Relaxed structures: Mg2ZnO3

A uniaxial stress strained Mg2ZnO3 along [0001]. Positive strain is tensile. Indices refer to the conventional cell of the ordered crystal (P-3m1). On the cubic axes of the simpler crystal in which Mg and Zn aren't told apart, [0001] is of the type <111>. The atoms and the rest of the lattice relaxed, so that the only stress is the imposed one.

Mg2ZnO3 (P-3m1), relaxed in AM05+U (VASP):
{"group": "P-3m1", "cell": {"a": 2.978, "c": 7.257}, "sites": [["Mg", "2d", "1/3", "2/3", 0.1679], ["O", "1a", 0, 0, 0], ["O", "2d", "1/3", "2/3", 0.6672], ["Zn", "1b", 0, 0, 0.5]]}

Mg2ZnO3 (P-3m1), -1.6% uniaxial strain along [0001], relaxed in r2SCAN (our DFT code):
{"group": "P-3m1", "cell": {"a": 3.001, "c": 7.189}, "sites": [["Mg", "2d", "1/3", "2/3", 0.1661], ["O", "1a", 0, 0, 0], ["O", "2d", "1/3", "2/3", 0.6716], ["Zn", "1b", 0, 0, 0.5]]}

Mg2ZnO3 (P-3m1), -1.6% uniaxial strain along [0001], relaxed in PBEsol (our DFT code):
{"group": "P-3m1", "cell": {"a": 3.007, "c": 7.19}, "sites": [["Mg", "2d", "1/3", "2/3", 0.1665], ["O", "1a", 0, 0, 0], ["O", "2d", "1/3", "2/3", 0.671], ["Zn", "1b", 0, 0, 0.5]]}

Mg2ZnO3 (P-3m1), -1.6% uniaxial strain along [0001], relaxed in r2SCAN+D4 (our DFT code):
{"group": "P-3m1", "cell": {"a": 2.993, "c": 7.171}, "sites": [["Mg", "2d", "1/3", "2/3", 0.166], ["O", "1a", 0, 0, 0], ["O", "2d", "1/3", "2/3", 0.6717], ["Zn", "1b", 0, 0, 0.5]]}

Mg2ZnO3 (P-3m1), -0.8% uniaxial strain along [0001], relaxed in r2SCAN (our DFT code):
{"group": "P-3m1", "cell": {"a": 2.996, "c": 7.247}, "sites": [["Mg", "2d", "1/3", "2/3", 0.166], ["O", "1a", 0, 0, 0], ["O", "2d", "1/3", "2/3", 0.6717], ["Zn", "1b", 0, 0, 0.5]]}

Mg2ZnO3 (P-3m1), -0.8% uniaxial strain along [0001], relaxed in PBEsol (our DFT code):
{"group": "P-3m1", "cell": {"a": 3.002, "c": 7.248}, "sites": [["Mg", "2d", "1/3", "2/3", 0.1664], ["O", "1a", 0, 0, 0], ["O", "2d", "1/3", "2/3", 0.6711], ["Zn", "1b", 0, 0, 0.5]]}

Mg2ZnO3 (P-3m1), -0.8% uniaxial strain along [0001], relaxed in r2SCAN+D4 (our DFT code):
{"group": "P-3m1", "cell": {"a": 2.988, "c": 7.229}, "sites": [["Mg", "2d", "1/3", "2/3", 0.1659], ["O", "1a", 0, 0, 0], ["O", "2d", "1/3", "2/3", 0.6718], ["Zn", "1b", 0, 0, 0.5]]}

Mg2ZnO3 (P-3m1), +0.8% uniaxial strain along [0001], relaxed in r2SCAN (our DFT code):
{"group": "P-3m1", "cell": {"a": 2.987, "c": 7.364}, "sites": [["Mg", "2d", "1/3", "2/3", 0.1658], ["O", "1a", 0, 0, 0], ["O", "2d", "1/3", "2/3", 0.6718], ["Zn", "1b", 0, 0, 0.5]]}

Mg2ZnO3 (P-3m1), +0.8% uniaxial strain along [0001], relaxed in PBEsol (our DFT code):
{"group": "P-3m1", "cell": {"a": 2.992, "c": 7.365}, "sites": [["Mg", "2d", "1/3", "2/3", 0.1662], ["O", "1a", 0, 0, 0], ["O", "2d", "1/3", "2/3", 0.6713], ["Zn", "1b", 0, 0, 0.5]]}

Mg2ZnO3 (P-3m1), +0.8% uniaxial strain along [0001], relaxed in r2SCAN+D4 (our DFT code):
{"group": "P-3m1", "cell": {"a": 2.979, "c": 7.346}, "sites": [["Mg", "2d", "1/3", "2/3", 0.1658], ["O", "1a", 0, 0, 0], ["O", "2d", "1/3", "2/3", 0.672], ["Zn", "1b", 0, 0, 0.5]]}

Mg2ZnO3 (P-3m1), +1.6% uniaxial strain along [0001], relaxed in r2SCAN (our DFT code):
{"group": "P-3m1", "cell": {"a": 2.982, "c": 7.423}, "sites": [["Mg", "2d", "1/3", "2/3", 0.1658], ["O", "1a", 0, 0, 0], ["O", "2d", "1/3", "2/3", 0.6719], ["Zn", "1b", 0, 0, 0.5]]}

Mg2ZnO3 (P-3m1), +1.6% uniaxial strain along [0001], relaxed in PBEsol (our DFT code):
{"group": "P-3m1", "cell": {"a": 2.987, "c": 7.423}, "sites": [["Mg", "2d", "1/3", "2/3", 0.1661], ["O", "1a", 0, 0, 0], ["O", "2d", "1/3", "2/3", 0.6714], ["Zn", "1b", 0, 0, 0.5]]}

Mg2ZnO3 (P-3m1), +1.6% uniaxial strain along [0001], relaxed in AM05+U (VASP):
{"group": "P-3m1", "cell": {"a": 2.97, "c": 7.373}, "sites": [["Mg", "2d", "1/3", "2/3", 0.1677], ["O", "1a", 0, 0, 0], ["O", "2d", "1/3", "2/3", 0.6674], ["Zn", "1b", 0, 0, 0.5]]}

Mg2ZnO3 (P-3m1), +1.6% uniaxial strain along [0001], relaxed in r2SCAN+D4 (our DFT code):
{"group": "P-3m1", "cell": {"a": 2.974, "c": 7.404}, "sites": [["Mg", "2d", "1/3", "2/3", 0.1657], ["O", "1a", 0, 0, 0], ["O", "2d", "1/3", "2/3", 0.6721], ["Zn", "1b", 0, 0, 0.5]]}

Mg2ZnO3 (P-3m1), +1.6% uniaxial strain along [0001], other dimensions held, relaxed in r2SCAN (our DFT code):
{"group": "P-3m1", "cell": {"a": 2.992, "c": 7.423}, "sites": [["Mg", "2d", "1/3", "2/3", 0.1658], ["O", "1a", 0, 0, 0], ["O", "2d", "1/3", "2/3", 0.6718], ["Zn", "1b", 0, 0, 0.5]]}

Mg2ZnO3 (P-3m1), +1.6% uniaxial strain along [0001], other dimensions held, relaxed in PBEsol (our DFT code):
{"group": "P-3m1", "cell": {"a": 2.997, "c": 7.423}, "sites": [["Mg", "2d", "1/3", "2/3", 0.1662], ["O", "1a", 0, 0, 0], ["O", "2d", "1/3", "2/3", 0.6712], ["Zn", "1b", 0, 0, 0.5]]}

Mg2ZnO3 (P-3m1), +1.6% uniaxial strain along [0001], other dimensions held, relaxed in r2SCAN+D4 (our DFT code):
{"group": "P-3m1", "cell": {"a": 2.983, "c": 7.404}, "sites": [["Mg", "2d", "1/3", "2/3", 0.1657], ["O", "1a", 0, 0, 0], ["O", "2d", "1/3", "2/3", 0.672], ["Zn", "1b", 0, 0, 0.5]]}
